Relaxed structures: CrIr

Films of CrIr with (100) faces were cut to different thicknesses. Each has the bulk's composition, and bare surfaces. The in-plane lattice was held at the bulk's, and all atoms relaxed.

CrIr (Cmmm), relaxed in r2SCAN:
{"group": "Cmmm", "cell": {"a": 5.691, "b": 6.708, "c": 2.692}, "sites": [["Cr", "4g", 0.1934, 0, 0], ["Ir", "4j", 0, 0.2921, 0.5]]}

CrIr (Cmmm), relaxed in PBEsol:
{"group": "Cmmm", "cell": {"a": 5.703, "b": 6.633, "c": 2.685}, "sites": [["Cr", "4g", 0.1931, 0, 0], ["Ir", "4j", 0, 0.2929, 0.5]]}

CrIr (Cmmm), relaxed in r2SCAN+rVV10:
{"group": "Cmmm", "cell": {"a": 5.676, "b": 6.689, "c": 2.686}, "sites": [["Cr", "4g", 0.1936, 0, 0], ["Ir", "4j", 0, 0.2921, 0.5]]}

The (100) surface of CrIr (Cmmm), 5.7 Å film, spin-polarized, relaxed in r2SCAN (doubtful):
8
Lattice="2.6923 0 0 0 6.7079 0 0 0 18.0535" pbc="T T F"
Cr 0 3.354 6.334
Ir 1.346 1.455 7.559
Ir 1.346 5.253 7.559
Cr 0 3.354 8.734
Cr 0 0 9.32
Ir 1.346 1.899 10.494
Ir 1.346 4.809 10.494
Cr 0 0 11.719

The (100) surface of CrIr (Cmmm), 5.7 Å film, spin-polarized, relaxed in PBEsol:
8
Lattice="2.6847 0 0 0 6.6322 0 0 0 18.0535" pbc="T T F"
Cr 0 3.316 6.505
Ir 1.342 1.503 7.555
Ir 1.342 5.129 7.555
Cr 0 3.316 8.733
Cr 0 0 9.321
Ir 1.342 1.813 10.499
Ir 1.342 4.819 10.499
Cr 0 0 11.549

The (100) surface of CrIr (Cmmm), 8.6 Å film, spin-polarized, relaxed in r2SCAN (doubtful):
12
Lattice="2.6923 0 0 0 6.7079 0 0 0 20.9046" pbc="T T F"
Cr 0 3.354 6.209
Ir 1.346 1.548 7.593
Ir 1.346 5.159 7.593
Cr 0 3.354 8.712
Cr 0 0 9.137
Ir 1.346 1.905 10.452
Ir 1.346 4.802 10.452
Cr 0 0 11.768
Cr 0 3.354 12.193
Ir 1.346 1.548 13.311
Ir 1.346 5.159 13.311
Cr 0 3.354 14.696

The (100) surface of CrIr (Cmmm), 8.6 Å film, spin-polarized, relaxed in PBEsol:
12
Lattice="2.6847 0 0 0 6.6322 0 0 0 20.9046" pbc="T T F"
Cr 0 3.316 6.496
Ir 1.342 1.49 7.61
Ir 1.342 5.143 7.61
Cr 0 3.316 8.701
Cr 0 0 9.287
Ir 1.342 1.888 10.452
Ir 1.342 4.744 10.452
Cr 0 0 11.618
Cr 0 3.316 12.204
Ir 1.342 1.49 13.294
Ir 1.342 5.143 13.294
Cr 0 3.316 14.408

The (100) surface of CrIr (Cmmm), 8.6 Å film, spin-polarized, relaxed in r2SCAN+rVV10 (doubtful):
12
Lattice="2.6856 0 0 0 6.689 0 0 0 20.9046" pbc="T T F"
Cr 0 3.345 6.08
Ir 1.343 1.558 7.54
Ir 1.343 5.131 7.54
Cr 0 3.345 8.753
Cr 0 0 9.123
Ir 1.343 1.922 10.452
Ir 1.343 4.767 10.452
Cr 0 0 11.782
Cr 0 3.345 12.151
Ir 1.343 1.558 13.365
Ir 1.343 5.131 13.365
Cr 0 3.345 14.825

The (100) surface of CrIr (Cmmm), 11.4 Å film, spin-polarized, relaxed in r2SCAN (doubtful):
16
Lattice="2.6923 0 0 0 6.7079 0 0 0 23.7557" pbc="T T F"
Cr 0 3.354 6.229
Ir 1.346 1.484 7.602
Ir 1.346 5.224 7.602
Cr 0 3.354 8.662
Cr 0 0 9.218
Ir 1.346 1.915 10.426
Ir 1.346 4.793 10.426
Cr 0 0 11.646
Cr 0 3.354 12.11
Ir 1.346 1.439 13.33
Ir 1.346 5.269 13.33
Cr 0 3.354 14.538
Cr 0 0 15.094
Ir 1.346 1.87 16.153
Ir 1.346 4.838 16.153
Cr 0 0 17.527

The (100) surface of CrIr (Cmmm), 11.4 Å film, spin-polarized, relaxed in PBEsol:
16
Lattice="2.6847 0 0 0 6.6322 0 0 0 23.7557" pbc="T T F"
Cr 0 3.316 6.503
Ir 1.342 1.489 7.606
Ir 1.342 5.143 7.606
Cr 0 3.316 8.71
Cr 0 0 9.274
Ir 1.342 1.923 10.488
Ir 1.342 4.709 10.488
Cr 0 0 11.54
Cr 0 3.316 12.215
Ir 1.342 1.393 13.268
Ir 1.342 5.239 13.268
Cr 0 3.316 14.482
Cr 0 0 15.046
Ir 1.342 1.827 16.149
Ir 1.342 4.805 16.149
Cr 0 0 17.253

The (100) surface of CrIr (Cmmm), 11.4 Å film, spin-polarized, relaxed in r2SCAN+rVV10 (doubtful):
16
Lattice="2.6856 0 0 0 6.689 0 0 0 23.7557" pbc="T T F"
Cr 0 3.345 6.063
Ir 1.343 1.547 7.54
Ir 1.343 5.142 7.54
Cr 0 3.345 8.73
Cr 0 0 9.077
Ir 1.343 1.934 10.472
Ir 1.343 4.755 10.472
Cr 0 0 11.615
Cr 0 3.345 12.14
Ir 1.343 1.411 13.284
Ir 1.343 5.278 13.284
Cr 0 3.345 14.678
Cr 0 0 15.025
Ir 1.343 1.797 16.216
Ir 1.343 4.892 16.216
Cr 0 0 17.693
